Relaxed structures: Cu3Sn

In Cu3Sn, every Cu atom was replaced by Ni or Ag. Each began in the structure of Cu3Sn, and the atoms and the lattice relaxed within its symmetry.

Cu3Sn (Pmmn), relaxed in rSCAN (VASP):
{"group": "Pmmn", "origin": 2, "cell": {"a": 4.279, "b": 5.482, "c": 4.789}, "sites": [["Cu", "2b", 0.25, 0.75, 0.2996], ["Cu", "4e", 0.25, 0.0041, 0.845], ["Sn", "2a", 0.25, 0.25, 0.3418]]}

Cu3Sn (Pmmn), relaxed in BLYP (SIESTA):
{"group": "Pmmn", "origin": 2, "cell": {"a": 4.334, "b": 5.654, "c": 5.129}, "sites": [["Cu", "2b", 0.25, 0.75, 0.2666], ["Cu", "4e", 0.25, 0.0079, 0.8532], ["Sn", "2a", 0.25, 0.25, 0.3578]]}

Ni3Sn (Pmmn), relaxed in PBE (VASP):
{"group": "Pmmn", "origin": 2, "cell": {"a": 4.275, "b": 5.344, "c": 4.556}, "sites": [["Ni", "2b", 0.25, 0.75, 0.3046], ["Ni", "4e", 0.25, 0.0022, 0.8315], ["Sn", "2a", 0.25, 0.25, 0.3298]]}

Ni3Sn (Pmmn), relaxed in rSCAN (VASP):
{"group": "Pmmn", "origin": 2, "cell": {"a": 4.222, "b": 5.279, "c": 4.49}, "sites": [["Ni", "2b", 0.25, 0.75, 0.3043], ["Ni", "4e", 0.25, 0.0027, 0.8311], ["Sn", "2a", 0.25, 0.25, 0.3288]]}

Ni3Sn (Pmmn), relaxed in BLYP (SIESTA):
{"group": "Pmmn", "origin": 2, "cell": {"a": 4.336, "b": 5.445, "c": 4.66}, "sites": [["Ni", "2b", 0.25, 0.75, 0.2973], ["Ni", "4e", 0.25, 0.0027, 0.8325], ["Sn", "2a", 0.25, 0.25, 0.3314]]}

Ag3Sn (Pmmn), relaxed in PBE (VASP):
{"group": "Pmmn", "origin": 2, "cell": {"a": 4.883, "b": 6.071, "c": 5.241}, "sites": [["Ag", "2b", 0.25, 0.75, 0.3248], ["Ag", "4e", 0.25, 0.5007, 0.8366], ["Sn", "2a", 0.25, 0.25, 0.3326]]}

Ag3Sn (Pmmn), relaxed in rSCAN (VASP):
{"group": "Pmmn", "origin": 2, "cell": {"a": 4.814, "b": 6.028, "c": 5.163}, "sites": [["Ag", "2b", 0.25, 0.75, 0.3268], ["Ag", "4e", 0.25, 0.5006, 0.8359], ["Sn", "2a", 0.25, 0.25, 0.3293]]}

Ag3Sn (Pmmn), relaxed in BLYP (SIESTA):
{"group": "Pmmn", "origin": 2, "cell": {"a": 4.99, "b": 6.196, "c": 5.481}, "sites": [["Ag", "2b", 0.25, 0.75, 0.3112], ["Ag", "4e", 0.25, 0.5005, 0.8389], ["Sn", "2a", 0.25, 0.25, 0.3448]]}

Ag3Sn (Pmmn), held on the lattice of Cu3Sn, relaxed in PBE (VASP):
{"group": "Pmmn", "origin": 2, "cell": {"a": 4.333, "b": 5.545, "c": 4.878}, "sites": [["Ag", "2b", 0.25, 0.75, 0.3317], ["Ag", "4e", 0.25, 0.5005, 0.8371], ["Sn", "2a", 0.25, 0.25, 0.334]]}

Ag3Sn (Pmmn), held on the lattice of Cu3Sn, relaxed in rSCAN (VASP):
{"group": "Pmmn", "origin": 2, "cell": {"a": 4.278, "b": 5.481, "c": 4.79}, "sites": [["Ag", "2b", 0.25, 0.75, 0.3324], ["Ag", "4e", 0.25, 0.5005, 0.8361], ["Sn", "2a", 0.25, 0.25, 0.3322]]}

Ag3Sn (Pmmn), held on the lattice of Cu3Sn, relaxed in BLYP (SIESTA):
{"group": "Pmmn", "origin": 2, "cell": {"a": 4.334, "b": 5.657, "c": 5.127}, "sites": [["Ag", "2b", 0.25, 0.75, 0.3285], ["Ag", "4e", 0.25, 0.5005, 0.8414], ["Sn", "2a", 0.25, 0.25, 0.3403]]}
